Relaxed structures: Pd5InP

In Pd5InP, every Pd atom was replaced by Li or Pt. Each began in the structure of Pd5InP, and the atoms and the lattice relaxed within its symmetry.

Li5InP (P4/mmm), held on the lattice of Pd5InP, relaxed in PBE (VASP):
{"group": "P4/mmm", "cell": {"a": 3.981, "c": 7.019}, "sites": [["In", "1c", 0.5, 0.5, 0], ["Li", "1a", 0, 0, 0], ["Li", "4i", 0, 0.5, 0.3168], ["P", "1b", 0, 0, 0.5]]}
